Tetragonal NaCuHgSnTe4 from first principles

NaCuHgSnTe4 was derived from AgCuHgSnTe4 (I-4) by replacing Ag by Na.

Method
Structure relaxed by r2SCAN in the program VASP. Relaxed separately: PBEsol (GPAW) and the machine-learned potential SevenNet-0.

Computing times, on virtual CPUs of a shared AMD EPYC server
Method | k-points | One run
r2SCAN (VASP) | 8×8×8 | not given
PBEsol (GPAW) | 8×8×8 | 3.2 min on 8 CPUs
SevenNet-0 | n/a | under 1 s on 1 CPU
One run is the wall time to compute the 8-atom cell from scratch, at fixed geometry with those k-points, plus any analysis of its bands, orbitals and charges, which differs between methods.

Spin-orbit coupling is left out of the properties listed below, though the crystal holds Hg and Te. The density of states is a broadened average over interpolated bands, and can be 20% or more from the value at the Fermi level itself.

Structure
The crystal is tetragonal (I-4). Its primitive cell in fractional coordinates:
a, b, c = 7.826, 7.826, 7.826 Å; α, β, γ = 130.43°, 130.43°, 72.73°
Cu 0.5 0.5 0
Na 0 0 0
Sn 0.75 0.25 0.5
Te 0.4013 0.85 0.0121
Te 0.15 0.1621 0.5513
Te 0.8379 0.3892 0.9879
Te 0.6108 0.5987 0.4487
Hg 0.25 0.75 0.5

Properties
Property | r2SCAN | PBEsol | SevenNet-0
Band gap (eV) | 0.02 | 0.00 | n/a
Formation energy (eV/atom) | −0.342 | −0.232 | −0.318
Volume per atom (Å³) | 33.93 | 33.10 | 35.07
Bulk modulus (GPa) | n/a | n/a | 29
Density of states at E_F (states/eV per atom) | n/a | 0.09 | n/a

The r2SCAN gap is so narrow that the bands may be crossed or inverted.

Stability
At 0 K, SevenNet-0 finds no imaginary vibration in a supercell of 64 atoms.